Relaxed structures: LuVO4

In LuVO4, one V atom in 4 was replaced by Gd or Er. All runs used one cell of 24 atoms, in which the atoms and the lattice relaxed.

LuVO4 (I41/a), relaxed in r2SCAN0:
{"group": "I4_1/a", "origin": 2, "cell": {"a": 4.946, "c": 10.972}, "sites": [["Lu", "4a", 0, 0.25, 0.125], ["O", "16f", 0.148, 0.0045, 0.2944], ["V", "4b", 0, 0.25, 0.625]]}

Gd substituting for V in LuVO4 (I41/a), 1 in 4, spin-polarized, relaxed in PBEsol:
24
Lattice="-3.624 -5.4419 0.0338 -3.624 5.4419 0.0338 -0.0459 0 -7.176" pbc="T T T"
O -2.764 2.459 -6.656
O -2.495 -0.358 -6.546
Lu -4.57 -4.065 -6.237
Gd -4.57 1.382 -6.237
O -2.752 -2.983 -5.851
O -6.645 -0.358 -5.928
O -4.995 -2.279 -4.726
V -2.812 4.071 -4.55
Lu -2.786 -1.358 -4.381
O -4.114 0.321 -4.442
O -4.265 3.133 -4.247
O -1.297 0.455 -4.119
O -6.147 -0.513 -3.081
O -3.084 -3.218 -3.032
V -0.923 1.349 -2.683
Lu -4.547 1.351 -2.649
O -2.386 2.224 -2.299
O -2.947 -0.513 -2.216
O -0.549 0.455 -1.246
O -4.83 3.133 -1.051
Lu -6.308 -1.358 -0.916
O -4.981 0.321 -0.856
V -2.659 -1.371 -0.782
O -4.099 -2.279 -0.572

Gd substituting for V in LuVO4 (I41/a), 1 in 4, spin-polarized, relaxed in r2SCAN:
24
Lattice="-3.698 -5.4857 0.0407 -3.698 5.4857 0.0407 -0.0331 0 -7.1635" pbc="T T T"
O -2.752 2.485 -6.692
O -2.495 -0.357 -6.524
Lu -0.953 1.328 -6.258
Gd -4.652 1.389 -6.217
O -6.808 -0.357 -5.911
O -2.853 -3.001 -5.783
O -5.264 -2.364 -4.811
V -2.934 4.114 -4.535
O -4.189 0.328 -4.427
Lu -2.838 -1.285 -4.345
O -4.382 3.174 -4.259
O -1.297 0.454 -4.092
O -6.274 -0.554 -3.067
O -3.183 -3.229 -3.049
V -4.635 -4.107 -2.635
Lu -4.635 1.345 -2.635
O -2.389 2.257 -2.263
O -2.996 -0.554 -2.204
O -0.576 0.454 -1.26
O -4.888 3.174 -1.012
Lu -6.432 -1.285 -0.926
V -2.638 -1.372 -0.776
O -5.081 0.328 -0.844
O -4.006 -2.364 -0.46

Gd substituting for V in LuVO4 (I41/a), 1 in 4, spin-polarized, relaxed in HSE06:
24
Lattice="-3.7629 -5.4864 0.0272 -3.7629 5.4864 0.0272 -0.0606 0 -7.175" pbc="T T T"
O -2.817 2.444 -6.83
O -2.518 -0.384 -6.537
Lu -0.994 1.324 -6.271
Gd -4.757 1.385 -6.244
O -6.996 -0.384 -5.951
O -2.933 -3.043 -5.685
O -5.514 -2.4 -4.917
V -3.029 4.111 -4.565
O -4.25 0.328 -4.464
Lu -2.847 -1.239 -4.317
O -4.468 3.179 -4.269
O -1.326 0.476 -4.082
O -3.303 -3.199 -3.064
O -6.383 -0.542 -3.135
V -4.726 -4.078 -2.657
Lu -4.726 1.311 -2.657
O -2.387 2.287 -2.277
O -3.07 -0.542 -2.178
O -0.601 0.476 -1.286
Lu -6.606 -1.239 -0.997
O -4.984 3.179 -1.044
V -2.661 -1.375 -0.776
O -5.202 0.328 -0.849
O -3.939 -2.4 -0.396

Er substituting for V in LuVO4 (I41/a), 1 in 4, spin-polarized, relaxed in PBEsol:
24
Lattice="-3.5941 -5.4278 0.0343 -3.5941 5.4278 0.0343 -0.0442 0 -7.1466" pbc="T T T"
O -2.798 2.39 -6.66
O -2.483 -0.374 -6.516
Lu -4.531 -4.062 -6.21
Er -4.531 1.398 -6.21
O -6.58 -0.374 -5.905
O -2.671 -3.038 -5.795
O -4.918 -2.267 -4.733
O -4.085 0.368 -4.489
V -2.753 4.064 -4.517
Lu -2.766 -1.357 -4.375
O -4.209 3.125 -4.23
O -1.274 0.444 -4.104
O -3.052 -3.197 -2.997
O -6.034 -0.5 -3.048
V -0.915 1.346 -2.671
Lu -4.509 1.354 -2.637
O -2.372 2.23 -2.311
O -2.984 -0.5 -2.226
O -0.556 0.444 -1.239
O -4.81 3.125 -1.044
Lu -6.252 -1.357 -0.899
V -2.671 -1.364 -0.791
O -4.933 0.368 -0.785
O -4.101 -2.267 -0.541
